Relaxed structures: WP2

In WP2, one W atom in 12 was replaced by Ag or Bi. All runs used one cell of 36 atoms, in which the atoms and the lattice relaxed.

Ag substituting for W in WP2 (C2/m), 1 in 12, relaxed in r2SCAN:
36
Lattice="-0.5997 4.8364 -6.5165 -0.5997 -4.8364 -6.5165 -8.5382 0 -0.0117" pbc="T T T"
P -6.604 0 -12.437
Ag -8.987 0 -11.59
P -8.374 -1.747 -9.904
P -4.157 0 -9.938
P -8.374 1.747 -9.904
P -6.224 -1.619 -9.612
P -2.036 0 -9.552
P -6.224 1.619 -9.612
W -5.445 -3.221 -7.866
W -1.206 -1.595 -7.886
W -5.493 0 -7.87
W -1.206 1.595 -7.886
W -5.445 3.221 -7.866
P -7.923 -3.146 -7.232
P -3.658 -1.627 -7.151
P -7.937 0 -7.211
P -3.658 1.627 -7.151
P -7.923 3.146 -7.232
P -1.846 -3.122 -5.979
P -1.846 3.122 -5.979
P -6.08 -1.598 -5.877
P -1.834 0 -5.865
P -6.08 1.598 -5.877
W -4.274 -3.197 -5.186
W -8.555 -1.546 -5.198
W -4.275 0 -5.182
W -8.555 1.546 -5.198
W -4.274 3.197 -5.186
P -3.521 -1.609 -3.426
P -7.778 0 -3.395
P -3.521 1.609 -3.426
P -1.346 -1.588 -3.083
P -5.597 0 -3.085
P -1.346 1.588 -3.083
W -0.597 0 -1.251
P -3.079 0 -0.63

Ag substituting for W in WP2 (C2/m), 1 in 12, relaxed in PBEsol:
36
Lattice="-0.5968 4.7592 -6.4994 -0.5968 -4.7592 -6.4994 -8.5143 0 -0.0101" pbc="T T T"
P -6.607 0 -12.397
Ag -8.985 0 -11.596
P -8.352 -1.709 -9.872
P -4.145 0 -9.9
P -8.352 1.709 -9.872
P -6.198 -1.591 -9.589
P -6.198 1.591 -9.589
P -2.012 0 -9.541
W -1.197 -1.574 -7.862
W -1.197 1.574 -7.862
W -5.428 -3.174 -7.84
W -5.474 0 -7.843
W -5.428 3.174 -7.84
P -7.879 -3.1 -7.228
P -7.897 0 -7.196
P -7.879 3.1 -7.228
P -3.633 -1.598 -7.146
P -3.633 1.598 -7.146
P -1.852 -3.078 -5.941
P -1.852 3.078 -5.941
P -6.08 -1.575 -5.844
P -1.847 0 -5.841
P -6.08 1.575 -5.844
W -4.258 -3.151 -5.169
W -8.531 -1.526 -5.184
W -4.267 0 -5.166
W -8.531 1.526 -5.184
W -4.258 3.151 -5.169
P -3.515 -1.581 -3.41
P -7.762 0 -3.379
P -3.515 1.581 -3.41
P -1.338 -1.559 -3.08
P -5.581 0 -3.082
P -1.338 1.559 -3.08
W -0.594 0 -1.251
P -3.05 0 -0.635

Ag substituting for W in WP2 (C2/m), 1 in 12, relaxed in HSE06:
36
Lattice="-0.5801 4.7691 -6.5028 -0.5801 -4.7691 -6.5028 -8.5202 0 0.0123" pbc="T T T"
P -6.556 0 -12.386
Ag -8.942 0 -11.587
P -4.125 0 -9.876
P -8.323 -1.701 -9.843
P -8.323 1.701 -9.843
P -6.183 -1.595 -9.581
P -2.011 0 -9.558
P -6.183 1.595 -9.581
W -1.186 -1.576 -7.875
W -1.186 1.576 -7.875
W -5.41 -3.187 -7.84
W -5.47 0 -7.827
W -5.41 3.187 -7.84
P -7.875 -3.101 -7.209
P -7.903 0 -7.176
P -7.875 3.101 -7.209
P -3.631 -1.602 -7.148
P -3.631 1.602 -7.148
P -1.836 -3.081 -5.959
P -1.836 3.081 -5.959
P -6.052 -1.573 -5.823
P -1.816 0 -5.84
P -6.052 1.573 -5.823
W -4.242 -3.157 -5.152
W -8.517 -1.543 -5.164
W -8.517 1.543 -5.164
W -4.242 3.157 -5.152
W -4.251 0 -5.145
P -3.498 -1.583 -3.396
P -7.755 0 -3.362
P -3.498 1.583 -3.396
P -1.333 -1.568 -3.087
P -5.582 0 -3.075
P -1.333 1.568 -3.087
W -0.598 0 -1.254
P -3.066 0 -0.637

Bi substituting for W in WP2 (C2/m), 1 in 12, relaxed in r2SCAN:
36
Lattice="-0.6175 4.9488 -6.4811 -0.6175 -4.9488 -6.4811 -8.6109 0 -0.0285" pbc="T T T"
P -6.516 0 -12.395
Bi -9.025 0 -11.44
P -4.309 0 -9.977
P -8.414 -1.955 -9.828
P -8.414 1.955 -9.828
P -6.274 -1.71 -9.57
P -6.274 1.71 -9.57
P -2.253 0 -9.414
W -1.257 -1.611 -7.863
W -5.606 0 -7.858
W -1.257 1.611 -7.863
W -5.495 -3.254 -7.825
W -5.495 3.254 -7.825
P -8 -3.168 -7.252
P -8 3.168 -7.252
P -8.059 0 -7.218
P -3.727 -1.629 -7.143
P -3.727 1.629 -7.143
P -1.887 -3.117 -5.963
P -1.887 3.117 -5.963
P -6.152 -1.598 -5.87
P -6.152 1.598 -5.87
P -1.871 0 -5.841
W -4.317 -3.14 -5.192
W -8.642 -1.515 -5.192
W -4.327 0 -5.181
W -8.642 1.515 -5.192
W -4.317 3.14 -5.192
P -3.533 -1.626 -3.411
P -7.836 0 -3.381
P -3.533 1.626 -3.411
P -1.362 -1.583 -3.049
P -5.632 0 -3.036
P -1.362 1.583 -3.049
W -0.581 0 -1.22
P -3.092 0 -0.557

Bi substituting for W in WP2 (C2/m), 1 in 12, relaxed in PBEsol:
36
Lattice="-0.6132 4.8256 -6.5002 -0.6132 -4.8256 -6.5002 -8.596 0 -0.0243" pbc="T T T"
P -6.558 0 -12.448
Bi -9.042 0 -11.481
P -4.285 0 -9.936
P -8.388 -1.929 -9.816
P -8.388 1.929 -9.816
P -6.246 -1.65 -9.598
P -6.246 1.65 -9.598
P -2.214 0 -9.427
W -5.471 -3.211 -7.854
W -1.244 -1.598 -7.87
W -5.587 0 -7.865
W -1.244 1.598 -7.87
W -5.471 3.211 -7.854
P -7.954 -3.118 -7.301
P -7.954 3.118 -7.301
P -3.705 -1.601 -7.162
P -8.021 0 -7.227
P -3.705 1.601 -7.162
P -1.905 -3.066 -5.963
P -1.905 3.066 -5.963
P -6.15 -1.583 -5.859
P -6.15 1.583 -5.859
P -1.879 0 -5.845
W -4.308 -3.129 -5.198
W -8.625 -1.504 -5.205
W -4.328 0 -5.194
W -8.625 1.504 -5.205
W -4.308 3.129 -5.198
P -3.538 -1.59 -3.425
P -7.835 0 -3.395
P -3.538 1.59 -3.425
P -1.357 -1.549 -3.079
P -5.626 0 -3.088
P -1.357 1.549 -3.079
W -0.588 0 -1.256
P -3.054 0 -0.622

Bi substituting for W in WP2 (C2/m), 1 in 12, relaxed in HSE06:
36
Lattice="-0.6041 4.8777 -6.4698 -0.6041 -4.8777 -6.4698 -8.5808 0 -0.0135" pbc="T T T"
P -6.493 0 -12.363
Bi -8.982 0 -11.407
P -4.277 0 -9.933
P -8.363 -1.933 -9.775
P -8.363 1.933 -9.775
P -6.232 -1.685 -9.55
P -6.232 1.685 -9.55
P -2.217 0 -9.418
W -5.459 -3.218 -7.81
W -1.241 -1.597 -7.848
W -5.573 0 -7.833
W -1.241 1.597 -7.848
W -5.459 3.218 -7.81
P -7.947 -3.119 -7.241
P -8.013 0 -7.193
P -7.947 3.119 -7.241
P -3.701 -1.607 -7.14
P -3.701 1.607 -7.14
P -1.882 -3.076 -5.948
P -1.882 3.076 -5.948
P -6.125 -1.572 -5.83
P -1.858 0 -5.825
P -6.125 1.572 -5.83
W -4.294 -3.101 -5.168
W -8.602 -1.513 -5.171
W -4.308 0 -5.153
W -8.602 1.513 -5.171
W -4.294 3.101 -5.168
P -3.51 -1.602 -3.393
P -7.806 0 -3.354
P -3.51 1.602 -3.393
P -1.351 -1.557 -3.054
P -1.351 1.557 -3.054
P -5.612 0 -3.041
W -0.575 0 -1.21
P -3.075 0 -0.569
